Relaxed structures: Au5Ag

In Au5Ag, a fraction x of the Ag atoms was replaced by Zn. Every composition used one cell of 12 atoms with 2 of these sites, and the atoms and the lattice relaxed.

Au5Ag (P2/m), relaxed in r2SCAN (our DFT code):
{"group": "P2/m", "cell": {"a": 4.142, "b": 4.145, "c": 6.442, "beta": 108.39}, "sites": [["Ag", "1a", 0, 0, 0], ["Au", "1e", 0.5, 0.5, 0], ["Au", "2m", 0.3344, 0, 0.6685], ["Au", "2n", 0.1663, 0.5, 0.3329]]}

Au5Ag (P2/m), relaxed in PBEsol (our DFT code):
{"group": "P2/m", "cell": {"a": 4.085, "b": 4.093, "c": 6.397, "beta": 108.28}, "sites": [["Ag", "1a", 0, 0, 0], ["Au", "1e", 0.5, 0.5, 0], ["Au", "2m", 0.3342, 0, 0.6683], ["Au", "2n", 0.1662, 0.5, 0.3328]]}

Au5Ag (P2/m), relaxed in BEEF-vdW (VASP):
{"group": "P2/m", "cell": {"a": 4.229, "b": 4.227, "c": 6.584, "beta": 108.46}, "sites": [["Ag", "1a", 0, 0, 0], ["Au", "1e", 0.5, 0.5, 0], ["Au", "2m", 0.3342, 0, 0.6681], ["Au", "2n", 0.1663, 0.5, 0.3329]]}

Au5Ag (P2/m), relaxed in r2SCAN+D3(BJ) (our DFT code):
{"group": "P2/m", "cell": {"a": 4.113, "b": 4.117, "c": 6.404, "beta": 108.38}, "sites": [["Ag", "1a", 0, 0, 0], ["Au", "1e", 0.5, 0.5, 0], ["Au", "2m", 0.3344, 0, 0.6685], ["Au", "2n", 0.1662, 0.5, 0.3327]]}

Au5Ag (P2/m), relaxed in HSE03 (our DFT code):
{"group": "P2/m", "cell": {"a": 4.152, "b": 4.153, "c": 6.457, "beta": 108.39}, "sites": [["Ag", "1a", 0, 0, 0], ["Au", "1e", 0.5, 0.5, 0], ["Au", "2m", 0.3339, 0, 0.6677], ["Au", "2n", 0.1666, 0.5, 0.3334]]}

Au5Ag (P2/m), relaxed in HSE06 (our DFT code):
{"group": "P2/m", "cell": {"a": 4.149, "b": 4.15, "c": 6.45, "beta": 108.39}, "sites": [["Ag", "1a", 0, 0, 0], ["Au", "1e", 0.5, 0.5, 0], ["Au", "2m", 0.3339, 0, 0.6677], ["Au", "2n", 0.1666, 0.5, 0.3335]]}

Au10ZnAg (C2/m), relaxed in PBEsol (our DFT code):
{"group": "C2/m", "cell": {"a": 8.095, "b": 8.231, "c": 6.349, "beta": 108.27}, "sites": [["Ag", "2b", 0, 0.5, 0], ["Au", "4e", 0.25, 0.25, 0], ["Au", "4i", 0.1642, 0, 0.677], ["Au", "4i", 0.1716, 0.5, 0.6695], ["Au", "8j", 0.0829, 0.2485, 0.3312], ["Zn", "2a", 0, 0, 0]]}

Au10ZnAg (C2/m), relaxed in BEEF-vdW (VASP):
{"group": "C2/m", "cell": {"a": 8.37, "b": 8.467, "c": 6.543, "beta": 108.54}, "sites": [["Ag", "2b", 0, 0.5, 0], ["Au", "4e", 0.25, 0.25, 0], ["Au", "4i", 0.1644, 0, 0.6767], ["Au", "4i", 0.1711, 0.5, 0.6689], ["Au", "8j", 0.0829, 0.248, 0.3308], ["Zn", "2a", 0, 0, 0]]}

Au10ZnAg (C2/m), relaxed in r2SCAN+D3(BJ) (our DFT code):
{"group": "C2/m", "cell": {"a": 8.133, "b": 8.269, "c": 6.356, "beta": 108.34}, "sites": [["Ag", "2b", 0, 0.5, 0], ["Au", "4e", 0.25, 0.25, 0], ["Au", "4i", 0.1639, 0, 0.6785], ["Au", "4i", 0.1719, 0.5, 0.669], ["Au", "8j", 0.0828, 0.248, 0.3308], ["Zn", "2a", 0, 0, 0]]}

Au10ZnAg (C2/m), relaxed in HSE03 (our DFT code):
{"group": "C2/m", "cell": {"a": 8.219, "b": 8.326, "c": 6.419, "beta": 108.5}, "sites": [["Ag", "2b", 0, 0.5, 0], ["Au", "4e", 0.25, 0.25, 0], ["Au", "4i", 0.1642, 0, 0.6765], ["Au", "4i", 0.1711, 0.5, 0.6686], ["Au", "8j", 0.083, 0.2479, 0.3314], ["Zn", "2a", 0, 0, 0]]}

Au10ZnAg (C2/m), relaxed in HSE06 (our DFT code):
{"group": "C2/m", "cell": {"a": 8.212, "b": 8.321, "c": 6.414, "beta": 108.5}, "sites": [["Ag", "2b", 0, 0.5, 0], ["Au", "4e", 0.25, 0.25, 0], ["Au", "4i", 0.1642, 0, 0.6765], ["Au", "4i", 0.1711, 0.5, 0.6686], ["Au", "8j", 0.083, 0.2479, 0.3314], ["Zn", "2a", 0, 0, 0]]}

Au5Zn (P2/m), relaxed in r2SCAN (our DFT code) (doubtful: two programs disagree under PBEsol):
{"group": "P2/m", "cell": {"a": 3.934, "b": 4.186, "c": 6.475, "beta": 107.24}, "sites": [["Au", "1e", 0.5, 0.5, 0], ["Au", "2m", 0.3422, 0, 0.6844], ["Au", "2n", 0.166, 0.5, 0.3326], ["Zn", "1a", 0, 0, 0]]}

Au5Zn (P2/m), relaxed in PBEsol (our DFT code) (doubtful: two programs disagree under PBEsol):
{"group": "P2/m", "cell": {"a": 3.892, "b": 4.166, "c": 6.408, "beta": 107.45}, "sites": [["Au", "1e", 0.5, 0.5, 0], ["Au", "2m", 0.3413, 0, 0.6827], ["Au", "2n", 0.1664, 0.5, 0.333], ["Zn", "1a", 0, 0, 0]]}

Au5Zn (P2/m), relaxed in BEEF-vdW (VASP):
{"group": "P2/m", "cell": {"a": 4.02, "b": 4.265, "c": 6.62, "beta": 107.26}, "sites": [["Au", "1e", 0.5, 0.5, 0], ["Au", "2m", 0.3409, 0, 0.6822], ["Au", "2n", 0.1663, 0.5, 0.3327], ["Zn", "1a", 0, 0, 0]]}

Au5Zn (P2/m), relaxed in HSE06 (our DFT code):
{"group": "P2/m", "cell": {"a": 3.963, "b": 4.178, "c": 6.481, "beta": 107.32}, "sites": [["Au", "1e", 0.5, 0.5, 0], ["Au", "2m", 0.3407, 0, 0.6815], ["Au", "2n", 0.166, 0.5, 0.3326], ["Zn", "1a", 0, 0, 0]]}
